Relaxed structures: TiMo7

The amount of Nb in TiMo7 was varied, by putting it in place of one Mo atom (site 1 of 4) in cells of 32, 16 and 8 atoms. In each cell the atoms and the lattice relaxed.

Nb substituting for Mo (site 1 of 4) in TiMo7 (Cmmm), 3.57% Nb, relaxed in r2SCAN (VASP):
{"group": "Fmm2", "cell": {"a": 8.944, "b": 17.795, "c": 12.636}, "sites": [["Mo", "4a", 0, 0, 0.1247], ["Mo", "4a", 0, 0, 0.3751], ["Mo", "4a", 0, 0, 0.8758], ["Mo", "8b", 0.25, 0.25, 0.2501], ["Mo", "8c", 0, 0.1239, 0.2496], ["Mo", "8c", 0, 0.1246, 0.751], ["Mo", "8c", 0, 0.1268, 0.0003], ["Mo", "8c", 0, 0.1271, 0.4991], ["Mo", "8c", 0, 0.2498, 0.1253], ["Mo", "8c", 0, 0.2499, 0.8744], ["Mo", "8d", 0.248, 0, 0.9993], ["Mo", "16e", 0.2498, 0.1253, 0.375], ["Mo", "16e", 0.2499, 0.1252, 0.125], ["Nb", "4a", 0, 0, 0.6241], ["Ti", "8b", 0.25, 0.25, 0.4999], ["Ti", "8d", 0.2473, 0, 0.2509]]}

Nb substituting for Mo (site 1 of 4) in TiMo7 (Cmmm), 3.57% Nb, relaxed in PBEsol (GPAW):
{"group": "Fmm2", "cell": {"a": 8.862, "b": 17.663, "c": 12.537}, "sites": [["Mo", "4a", 0, 0, 0.1252], ["Mo", "4a", 0, 0, 0.3751], ["Mo", "4a", 0, 0, 0.6242], ["Mo", "8b", 0.25, 0.25, 0.2499], ["Mo", "8c", 0, 0.1242, 0.2504], ["Mo", "8c", 0, 0.1247, 0.7491], ["Mo", "8c", 0, 0.1265, 0.4997], ["Mo", "8c", 0, 0.1267, 0.0008], ["Mo", "8c", 0, 0.2499, 0.3748], ["Mo", "8c", 0, 0.2499, 0.6254], ["Mo", "8d", 0.2482, 0, 0.5007], ["Mo", "16e", 0.2498, 0.1253, 0.375], ["Mo", "16e", 0.2498, 0.1253, 0.125], ["Nb", "4a", 0, 0, 0.8757], ["Ti", "8b", 0.25, 0.25, 0.0001], ["Ti", "8d", 0.2475, 0, 0.2492]]}

Nb substituting for Mo (site 1 of 4) in TiMo7 (Cmmm), 7.14% Nb, relaxed in r2SCAN (VASP):
16
Lattice="6.3325 0 0 -3.1662 -4.4598 -4.4696 3.1662 4.4598 -4.4696" pbc="T T T"
Mo -0.007 -2.216 -6.704
Nb 1.6 0 -6.704
Mo 4.745 0 -6.704
Mo 6.326 2.216 -6.704
Mo 1.582 -2.23 -4.474
Mo 4.748 -2.23 -4.465
Mo 3.176 0 -4.454
Mo 4.748 2.23 -4.465
Mo 7.915 2.23 -4.474
Ti 6.322 0 -4.45
Mo 0.006 -2.198 -2.235
Mo 1.589 0 -2.235
Mo 4.737 0 -2.235
Mo 6.339 2.198 -2.235
Mo 3.176 0 -0.016
Ti 6.322 0 -0.02

Nb substituting for Mo (site 1 of 4) in TiMo7 (Cmmm), 7.14% Nb, relaxed in PBEsol (GPAW):
16
Lattice="6.2805 0 0 -3.1403 -4.4257 -4.4294 3.1403 4.4257 -4.4294" pbc="T T T"
Mo -0.006 -2.202 -6.644
Nb 1.584 0 -6.644
Mo 4.708 0 -6.644
Mo 6.275 2.202 -6.644
Mo 1.569 -2.214 -4.432
Mo 4.71 -2.212 -4.426
Mo 3.149 0 -4.416
Ti 6.271 0 -4.411
Mo 4.71 2.212 -4.426
Mo 7.85 2.214 -4.432
Mo 0.006 -2.186 -2.215
Mo 1.573 0 -2.215
Mo 4.702 0 -2.215
Mo 6.286 2.186 -2.215
Mo 3.149 0 -0.013
Ti 6.271 0 -0.018

Nb substituting for Mo (site 1 of 4) in TiMo7 (Cmmm), 14.3% Nb, relaxed in r2SCAN (VASP):
8
Lattice="0 0 -4.4966 -3.1704 -4.4577 0 -3.1704 4.4577 0" pbc="T T T"
Mo -3.169 -2.248 -2.248
Nb -4.74 0 -2.248
Mo -1.596 0 -2.248
Mo -3.169 2.248 -2.248
Mo -1.588 -2.228 0
Mo -3.15 0 0
Ti -0.023 0 0
Mo -1.588 2.228 0

Nb substituting for Mo (site 1 of 4) in TiMo7 (Cmmm), 14.3% Nb, relaxed in PBEsol (GPAW):
8
Lattice="0 0 -4.453 -3.1439 -4.4269 0 -3.1439 4.4269 0" pbc="T T T"
Mo -3.142 -2.228 -2.227
Nb -4.703 0 -2.227
Mo -1.579 0 -2.227
Mo -3.142 2.228 -2.227
Mo -1.574 -2.21 0
Mo -3.127 0 0
Ti -0.021 0 0
Mo -1.574 2.21 0
